Relaxed structures: LiZnAs

In LiZnAs, every Li atom was replaced by Na, Au or Hg. Each began in the structure of LiZnAs, and the atoms and the lattice relaxed within its symmetry.

LiZnAs (F-43m), relaxed in AM05 (Quantum ESPRESSO):
{"group": "F-43m", "cell": {"a": 5.883}, "sites": [["As", "4a", 0, 0, 0], ["Li", "4d", 0.25, 0.25, 0.75], ["Zn", "4c", 0.25, 0.25, 0.25]]}

LiZnAs (F-43m), relaxed in LAK (VASP):
{"group": "F-43m", "cell": {"a": 5.985}, "sites": [["As", "4a", 0, 0, 0], ["Li", "4d", 0.25, 0.25, 0.75], ["Zn", "4c", 0.25, 0.25, 0.25]]}

NaZnAs (F-43m), relaxed in r2SCAN (VASP):
{"group": "F-43m", "cell": {"a": 6.253}, "sites": [["As", "4a", 0, 0, 0], ["Na", "4d", 0.25, 0.25, 0.75], ["Zn", "4c", 0.25, 0.25, 0.25]]}

NaZnAs (F-43m), relaxed in PBEsol (GPAW):
{"group": "F-43m", "cell": {"a": 6.238}, "sites": [["As", "4a", 0, 0, 0], ["Na", "4d", 0.25, 0.25, 0.75], ["Zn", "4c", 0.25, 0.25, 0.25]]}

NaZnAs (F-43m), relaxed in AM05 (Quantum ESPRESSO):
{"group": "F-43m", "cell": {"a": 6.248}, "sites": [["As", "4a", 0, 0, 0], ["Na", "4d", 0.25, 0.25, 0.75], ["Zn", "4c", 0.25, 0.25, 0.25]]}

NaZnAs (F-43m), relaxed in LAK (VASP):
{"group": "F-43m", "cell": {"a": 6.313}, "sites": [["As", "4a", 0, 0, 0], ["Na", "4d", 0.25, 0.25, 0.75], ["Zn", "4c", 0.25, 0.25, 0.25]]}

AuZnAs (F-43m), unstable to distortion according to a learned potential, relaxed in PBEsol (GPAW):
{"group": "F-43m", "cell": {"a": 6.119}, "sites": [["As", "4a", 0, 0, 0], ["Au", "4d", 0.25, 0.25, 0.75], ["Zn", "4c", 0.25, 0.25, 0.25]]}

AuZnAs (F-43m), unstable to distortion according to a learned potential, relaxed in AM05 (Quantum ESPRESSO):
{"group": "F-43m", "cell": {"a": 6.108}, "sites": [["As", "4a", 0, 0, 0], ["Au", "4d", 0.25, 0.25, 0.75], ["Zn", "4c", 0.25, 0.25, 0.25]]}

AuZnAs (F-43m), unstable to distortion according to a learned potential, relaxed in LAK (VASP):
{"group": "F-43m", "cell": {"a": 6.262}, "sites": [["As", "4a", 0, 0, 0], ["Au", "4d", 0.25, 0.25, 0.75], ["Zn", "4c", 0.25, 0.25, 0.25]]}

HgZnAs (F-43m), unstable to distortion according to a learned potential, relaxed in PBEsol (GPAW):
{"group": "F-43m", "cell": {"a": 6.405}, "sites": [["As", "4a", 0, 0, 0], ["Hg", "4d", 0.25, 0.25, 0.75], ["Zn", "4c", 0.25, 0.25, 0.25]]}

HgZnAs (F-43m), unstable to distortion according to a learned potential, relaxed in AM05 (Quantum ESPRESSO):
{"group": "F-43m", "cell": {"a": 6.408}, "sites": [["As", "4a", 0, 0, 0], ["Hg", "4d", 0.25, 0.25, 0.75], ["Zn", "4c", 0.25, 0.25, 0.25]]}

HgZnAs (F-43m), unstable to distortion according to a learned potential, relaxed in LAK (VASP):
{"group": "F-43m", "cell": {"a": 6.63}, "sites": [["As", "4a", 0, 0, 0], ["Hg", "4d", 0.25, 0.25, 0.75], ["Zn", "4c", 0.25, 0.25, 0.25]]}
